Relaxed structures: GeCrTe3

The amount of Al in a sheet of GeCrTe3 was varied, by putting it in place of one Cr atom in cells of 30 and 20 atoms. In each cell the atoms and the in-plane lattice relaxed.

Al substituting for Cr in a sheet of GeCrTe3, 16.7% Al, spin-polarized, relaxed in PBEsol (GPAW):
30
Lattice="0 11.7762 0 -10.1985 -5.8881 0 0 0 16.4001" pbc="T T F"
Te -8.017 -2.205 6.462
Te -4.238 0.012 6.505
Te -8.074 2.212 6.51
Te -1.3 2.157 6.462
Te -4.678 3.678 6.51
Te -7.646 5.886 6.51
Te -0.881 5.936 6.462
Te -4.69 8.1 6.505
Te -1.27 9.553 6.505
Ge -6.788 0.007 7.003
Ge -3.411 5.895 7.003
Ge 0 11.763 7.003
Cr -6.801 -3.924 8.2
Cr -3.4 -1.963 8.193
Cr -3.397 1.964 8.2
Cr -6.799 3.925 8.208
Al 0 3.925 8.2
Cr 0 7.848 8.2
Ge -6.788 0.007 9.397
Ge -3.411 5.895 9.397
Ge 0 11.763 9.397
Te -8.898 -3.731 9.938
Te -5.521 -2.21 9.89
Te -9.318 0.047 9.938
Te -2.553 -0.002 9.89
Te -5.509 2.212 9.895
Te -8.928 3.665 9.895
Te -2.181 3.683 9.938
Te -5.96 5.9 9.895
Te -2.125 8.1 9.89

Al substituting for Cr in a sheet of GeCrTe3, 25% Al, spin-polarized, relaxed in PBEsol (GPAW):
20
Lattice="0 11.791 0 -6.7924 0 0 0 0 16.4001" pbc="T T F"
Te -4.235 0.003 6.502
Te -1.303 2.154 6.461
Te -4.611 3.686 6.464
Te -0.868 5.951 6.461
Te -4.677 8.115 6.504
Te -1.271 9.569 6.505
Ge -3.395 5.909 7.002
Ge -6.787 11.778 7.003
Cr -3.396 1.957 8.2
Al 0 3.933 8.2
Cr 0 7.868 8.2
Cr -3.396 9.825 8.2
Ge -3.397 5.909 9.399
Ge -0.005 11.778 9.397
Te -2.557 0.003 9.898
Te -5.489 2.154 9.939
Te -2.181 3.686 9.936
Te -5.924 5.951 9.939
Te -2.115 8.115 9.896
Te -5.522 9.569 9.895
